Relaxed structures: HfZr2Pd4As4

One point defect at a time was put into HfZr2Pd4As4: As-on-Zr antisite (15-fold site); Pd vacancy (site 1 of 4); Zr interstitial. The perfect cell has 33 atoms. Its lattice was held, and the atoms relaxed.

A neutral As-on-Zr antisite (15-fold site) in HfZr2Pd4As4 (P1), 33-atom cell, relaxed in r2SCAN:
33
Lattice="-6.6286 -3.9135 0 0.0432 3.9135 -7.6955 6.6286 -7.827 0" pbc="T T T"
Hf 0.041 0.006 -7.685
As 1.633 -5.865 -6.327
As -5.097 -1.964 -6.269
As 1.58 -1.945 -6.29
Pd -1.039 -5.817 -5.766
Pd -1.069 -2.011 -5.815
Pd -1.094 1.961 -5.811
Pd 0.73 -7.754 -4.861
Pd 0.757 -3.922 -4.878
Pd 0.691 -0.057 -4.825
As 4.678 -3.869 -4.519
As -1.981 -0.059 -4.541
As -1.955 -3.897 -4.377
Zr 2.937 -5.872 -3.983
Zr 2.888 -1.953 -3.951
Zr -3.805 -1.96 -3.945
Zr -0.439 -5.843 -2.895
Zr -0.456 -1.974 -2.902
As 1.424 -7.826 -2.46
As 5.795 -5.883 -2.352
As -5.194 -3.924 -2.418
As 1.452 -3.902 -2.447
Pd 4.167 -7.781 -1.981
Pd 4.164 -3.963 -1.976
Pd -2.514 -3.926 -1.898
Pd 2.207 -9.756 -1.013
Pd -4.491 -5.901 -0.967
Pd 2.101 -5.861 -1.004
As -1.853 -5.906 -0.502
As -1.84 -1.931 -0.496
As 4.496 -5.872 -0.236
Hf 0.047 -7.844 -0.054
Hf -6.59 -3.902 -0.031

A neutral As-on-Zr antisite (15-fold site) in HfZr2Pd4As4 (P1), 33-atom cell, relaxed in PBEsol:
33
Lattice="-6.5357 -3.8907 -0.0073 0.0341 3.8907 -7.6418 6.5357 -7.7814 0.0073" pbc="T T T"
As 1.628 -5.834 -6.267
As -5.008 -1.952 -6.225
As 1.578 -1.928 -6.238
Pd -1.061 -1.998 -5.772
Pd -1.082 1.952 -5.769
Pd -1.035 -5.784 -5.72
Pd 0.751 -3.896 -4.86
Pd 0.718 -7.72 -4.837
Pd 0.679 -0.045 -4.805
As 4.625 -3.853 -4.483
As -1.937 -0.05 -4.513
As -1.914 -3.874 -4.348
Zr 2.89 -5.838 -3.923
Zr -3.737 -1.95 -3.901
Zr 2.851 -1.938 -3.896
Zr -0.435 -5.801 -2.867
Zr -0.448 -1.971 -2.873
As 1.398 -7.792 -2.448
As 5.723 -5.851 -2.429
As -5.127 -3.892 -2.418
As 1.447 -3.88 -2.438
Pd 4.096 -7.742 -1.948
Pd -2.499 -3.901 -1.872
Pd 4.097 -3.936 -1.942
Pd 2.153 -9.703 -0.997
Pd -4.442 -5.862 -0.965
Pd 2.06 -5.833 -0.996
As -1.869 -5.87 -0.484
As -1.851 -1.919 -0.479
As 4.432 -5.841 -0.238
Hf 0.026 -7.805 -0.061
Hf -6.515 -3.868 -0.048
Hf -0.01 -3.888 -0.006

A neutral Pd vacancy (site 1 of 4) in HfZr2Pd4As4 (P1), 33-atom cell, relaxed in r2SCAN:
32
Lattice="-6.6286 -3.9135 0 0.0432 3.9135 -7.6955 6.6286 -7.827 0" pbc="T T T"
Hf 0.052 -3.923 -7.665
Hf 6.646 -3.9 -7.679
Hf 0.026 -0.008 -7.686
As 1.614 -5.873 -6.258
As -5.017 -1.957 -6.281
As 1.617 -1.946 -6.263
Pd -1.09 -5.92 -5.816
Pd -1.07 -1.957 -5.824
Pd -1.085 2.006 -5.803
Pd 0.721 -7.83 -4.865
Pd 0.695 -3.917 -4.858
Pd 0.696 0.012 -4.862
As -1.953 -3.925 -4.411
As -1.953 0.011 -4.418
As 4.702 -3.911 -4.189
Zr 2.85 -5.854 -3.913
Zr -3.766 -1.956 -3.934
Zr 2.854 -1.975 -3.919
Zr -0.479 -5.872 -2.899
Zr 6.143 -5.862 -2.9
Zr -0.492 -1.963 -2.899
As 1.419 -7.827 -2.409
As -5.213 -3.922 -2.427
As 1.463 -3.909 -2.415
Pd 4.083 -7.799 -1.922
Pd -2.539 -3.942 -1.915
Pd 2.105 -9.799 -0.974
Pd -4.508 -5.877 -0.983
Pd 2.113 -5.855 -0.97
As -1.867 -5.973 -0.557
As 4.756 -5.77 -0.554
As -1.875 -1.955 -0.499

A neutral Pd vacancy (site 1 of 4) in HfZr2Pd4As4 (P1), 33-atom cell, relaxed in PBEsol:
32
Lattice="-6.5357 -3.8907 -0.0073 0.0341 3.8907 -7.6418 6.5357 -7.7814 0.0073" pbc="T T T"
Hf 0.033 -3.901 -7.629
Hf 6.529 -3.872 -7.632
As 1.601 -5.837 -6.212
As -4.943 -1.945 -6.241
As 1.608 -1.936 -6.217
Pd -1.093 -5.881 -5.776
Pd -1.07 -1.948 -5.788
Pd -1.084 1.992 -5.756
Pd 0.713 -7.781 -4.843
Pd 0.69 -3.894 -4.834
Pd 0.692 0.008 -4.839
As -1.914 -3.902 -4.387
As -1.913 0.008 -4.395
As 4.652 -3.887 -4.162
Zr 2.82 -5.818 -3.87
Zr 2.823 -1.965 -3.876
Zr -3.705 -1.944 -3.897
Zr -0.465 -5.832 -2.871
Zr 6.065 -5.829 -2.866
Zr -0.481 -1.955 -2.868
As 1.412 -7.782 -2.403
As -5.131 -3.898 -2.425
As 1.46 -3.886 -2.404
Pd 4.019 -7.752 -1.891
Pd -2.513 -3.921 -1.89
Pd 2.071 -9.742 -0.967
Pd -4.461 -5.841 -0.982
Pd 2.071 -5.821 -0.966
As -1.891 -5.959 -0.549
As 4.64 -5.716 -0.538
As -1.887 -1.944 -0.48
Hf -0.031 -3.903 -0.004

A neutral Zr interstitial in HfZr2Pd4As4 (P1), 33-atom cell, relaxed in r2SCAN:
34
Lattice="-6.6286 -3.9135 0 0.0432 3.9135 -7.6955 6.6286 -7.827 0" pbc="T T T"
Zr -3.292 0.005 -6.709
As 1.559 -5.793 -6.257
As -5.069 -2.023 -6.28
As 1.636 -1.961 -6.282
Pd -1.071 -5.879 -5.815
Pd -1.118 -1.945 -5.799
Pd -1.117 1.954 -5.801
Pd 0.763 -7.842 -4.884
Pd 0.68 -3.868 -4.866
Pd 0.712 -0.028 -4.891
As -1.941 -3.932 -4.395
As 4.714 -3.898 -4.377
As -1.889 0.002 -4.335
Zr 2.867 -5.828 -3.897
Zr -3.767 -1.999 -3.907
Zr 2.85 -1.96 -3.923
Zr -0.47 -5.866 -2.911
Zr 6.148 -5.85 -2.885
Zr -0.482 -1.979 -2.9
As -5.223 -3.911 -2.463
As 1.443 -7.823 -2.424
As 1.458 -3.918 -2.426
Pd 4.049 -7.834 -1.903
Pd -2.558 -3.918 -1.891
Pd 4.102 -3.909 -1.886
Pd 2.095 -9.82 -0.981
Pd 2.115 -5.88 -0.975
Pd -4.526 -5.824 -0.997
As -1.86 -5.885 -0.483
As 4.77 -5.875 -0.495
As -1.855 -1.943 -0.487
Hf -0.002 -11.721 -0.018
Hf 0.006 -7.82 -0.015
Hf 0.045 -3.943 -0.035

A neutral Zr interstitial in HfZr2Pd4As4 (P1), 33-atom cell, relaxed in PBEsol:
34
Lattice="-6.5357 -3.8907 -0.0073 0.0341 3.8907 -7.6418 6.5357 -7.7814 0.0073" pbc="T T T"
Zr -3.256 0.003 -6.659
As 1.529 -5.751 -6.216
As -5.011 -2.022 -6.242
As 1.625 -1.949 -6.236
Pd -1.081 -5.841 -5.767
Pd -1.106 -1.939 -5.756
Pd -1.114 1.944 -5.753
Pd 0.751 -7.792 -4.855
Pd 0.705 -0.032 -4.856
Pd 0.678 -3.848 -4.833
As -1.907 -3.904 -4.378
As 4.653 -3.878 -4.354
As -1.848 -0.001 -4.306
Zr 2.832 -5.802 -3.871
Zr -3.711 -1.982 -3.884
Zr 2.817 -1.946 -3.881
Zr -0.462 -5.834 -2.879
Zr -0.469 -1.964 -2.866
Zr 6.07 -5.817 -2.848
As -5.133 -3.886 -2.452
As 1.432 -7.776 -2.417
As 1.442 -3.898 -2.413
Pd 3.994 -7.781 -1.882
Pd -2.517 -3.895 -1.881
Pd 4.034 -3.892 -1.877
Pd 2.07 -9.753 -0.978
Pd -4.466 -5.798 -0.997
Pd 2.084 -5.846 -0.972
As -1.872 -5.861 -0.473
As 4.663 -5.837 -0.468
As -1.862 -1.925 -0.475
Hf -0.004 -7.774 -0.029
Hf 6.528 -7.76 -0.021
Hf 0.021 -3.92 -0.044
